Relaxed structures: Zr2Zn3

Films of Zr2Zn3 with (100) faces were cut to different thicknesses. Each has the bulk's composition, and bare surfaces. The in-plane lattice was held at the bulk's, and all atoms relaxed.

Zr2Zn3 (P4/mbm), relaxed in r2SCAN+D3(BJ)-ATM:
{"group": "P4/mbm", "cell": {"a": 6.491, "c": 4.171}, "sites": [["Zn", "2b", 0, 0, 0.5], ["Zn", "4h", 0.1336, 0.3664, 0.5], ["Zr", "4g", 0.1708, 0.6708, 0]]}

The (100) surface of Zr2Zn3 (P4/mbm), 6.5 Å film, relaxed in r2SCAN:
10
Lattice="6.5164 0 0 0 4.186 0 0 0 18.4438" pbc="T T F"
Zn 2.231 2.093 6.624
Zr 4.792 0 6.796
Zn 6.476 2.093 7.767
Zn 4.048 2.093 8.333
Zr 2.001 0 8.615
Zr 5.26 0 9.829
Zn 0.79 2.093 10.111
Zn 3.218 2.093 10.677
Zr 1.534 0 11.648
Zn 5.49 2.093 11.82

The (100) surface of Zr2Zn3 (P4/mbm), 6.5 Å film, relaxed in PBEsol:
10
Lattice="6.473 0 0 0 4.1396 0 0 0 18.4438" pbc="T T F"
Zn 2.229 2.07 6.63
Zr 4.735 0 6.821
Zn 6.436 2.07 7.756
Zn 4.02 2.07 8.36
Zr 1.999 0 8.628
Zr 5.236 0 9.816
Zn 0.783 2.07 10.083
Zn 3.199 2.07 10.688
Zr 1.498 0 11.623
Zn 5.465 2.07 11.814

The (100) surface of Zr2Zn3 (P4/mbm), 6.5 Å film, relaxed in r2SCAN+D3(BJ)-ATM:
10
Lattice="6.4913 0 0 0 4.1711 0 0 0 18.4438" pbc="T T F"
Zn 2.217 2.086 6.622
Zr 4.784 0 6.792
Zn 6.452 2.086 7.775
Zn 4.029 2.086 8.329
Zr 1.991 0 8.613
Zr 5.237 0 9.83
Zn 0.784 2.086 10.114
Zn 3.206 2.086 10.668
Zr 1.538 0 11.651
Zn 5.463 2.086 11.822

The (100) surface of Zr2Zn3 (P4/mbm), 9.7 Å film, relaxed in r2SCAN:
15
Lattice="6.5164 0 0 0 4.186 0 0 0 21.6803" pbc="T T F"
Zn 2.23 2.093 6.586
Zr 4.701 0 6.767
Zn 6.443 2.093 7.681
Zn 3.988 2.093 8.406
Zr 2.004 0 8.533
Zr 5.284 0 9.793
Zn 0.886 2.093 9.987
Zn 3.258 2.093 10.84
Zn 5.63 2.093 11.693
Zr 1.232 0 11.887
Zr 4.513 0 13.147
Zn 2.528 2.093 13.275
Zn 0.074 2.093 13.999
Zr 1.816 0 14.913
Zn 4.286 2.093 15.095

The (100) surface of Zr2Zn3 (P4/mbm), 9.7 Å film, relaxed in PBEsol:
15
Lattice="6.473 0 0 0 4.1396 0 0 0 21.6803" pbc="T T F"
Zn 2.227 2.07 6.597
Zr 4.649 0 6.801
Zn 6.408 2.07 7.702
Zn 3.963 2.07 8.434
Zr 2.004 0 8.554
Zr 5.254 0 9.796
Zn 0.883 2.07 9.994
Zn 3.236 2.07 10.84
Zn 5.59 2.07 11.686
Zr 1.219 0 11.884
Zr 4.469 0 13.126
Zn 2.51 2.07 13.247
Zn 0.065 2.07 13.978
Zr 1.824 0 14.879
Zn 4.246 2.07 15.084

The (100) surface of Zr2Zn3 (P4/mbm), 9.7 Å film, relaxed in r2SCAN+D3(BJ)-ATM:
15
Lattice="6.4913 0 0 0 4.1711 0 0 0 21.6803" pbc="T T F"
Zn 2.218 2.086 6.589
Zr 4.687 0 6.77
Zn 6.418 2.086 7.693
Zn 3.97 2.086 8.411
Zr 1.994 0 8.539
Zr 5.261 0 9.797
Zn 0.883 2.086 9.991
Zn 3.246 2.086 10.84
Zn 5.608 2.086 11.69
Zr 1.23 0 11.884
Zr 4.497 0 13.142
Zn 2.521 2.086 13.269
Zn 0.073 2.086 13.987
Zr 1.804 0 14.91
Zn 4.273 2.086 15.091

The (100) surface of Zr2Zn3 (P4/mbm), 12.9 Å film, relaxed in r2SCAN:
20
Lattice="6.5164 0 0 0 4.186 0 0 0 24.9168" pbc="T T F"
Zn 2.24 2.093 6.574
Zr 4.738 0 6.748
Zn 6.455 2.093 7.655
Zn 4.005 2.093 8.378
Zr 2.026 0 8.52
Zr 5.317 0 9.771
Zn 0.907 2.093 9.959
Zn 3.272 2.093 10.825
Zn 5.685 2.093 11.705
Zr 1.194 0 11.874
Zr 4.452 0 13.043
Zn 2.427 2.093 13.212
Zn 0.014 2.093 14.092
Zn 4.165 2.093 14.958
Zr 2.059 0 15.146
Zr 5.284 0 16.397
Zn 0.747 2.093 16.539
Zn 3.197 2.093 17.262
Zr 1.48 0 18.169
Zn 5.499 2.093 18.343

The (100) surface of Zr2Zn3 (P4/mbm), 12.9 Å film, relaxed in PBEsol:
20
Lattice="6.473 0 0 0 4.1396 0 0 0 24.9168" pbc="T T F"
Zn 2.236 2.07 6.593
Zr 4.681 0 6.789
Zn 6.416 2.07 7.685
Zn 3.976 2.07 8.416
Zr 2.02 0 8.547
Zr 5.282 0 9.784
Zn 0.905 2.07 9.974
Zn 3.252 2.07 10.84
Zn 5.647 2.07 11.708
Zr 1.186 0 11.876
Zr 4.422 0 13.041
Zn 2.41 2.07 13.209
Zn 0.016 2.07 14.076
Zn 4.141 2.07 14.943
Zr 2.046 0 15.133
Zr 5.257 0 16.369
Zn 0.74 2.07 16.501
Zn 3.18 2.07 17.232
Zr 1.445 0 18.128
Zn 5.472 2.07 18.323

The (100) surface of Zr2Zn3 (P4/mbm), 12.9 Å film, relaxed in r2SCAN+D3(BJ)-ATM:
20
Lattice="6.4913 0 0 0 4.1711 0 0 0 24.9168" pbc="T T F"
Zn 2.228 2.086 6.582
Zr 4.725 0 6.757
Zn 6.431 2.086 7.673
Zn 3.987 2.086 8.389
Zr 2.016 0 8.529
Zr 5.295 0 9.78
Zn 0.904 2.086 9.968
Zn 3.261 2.086 10.83
Zn 5.664 2.086 11.708
Zr 1.191 0 11.877
Zr 4.437 0 13.04
Zn 2.418 2.086 13.209
Zn 0.015 2.086 14.087
Zn 4.15 2.086 14.949
Zr 2.049 0 15.137
Zr 5.262 0 16.388
Zn 0.741 2.086 16.528
Zn 3.185 2.086 17.244
Zr 1.48 0 18.16
Zn 5.474 2.086 18.335
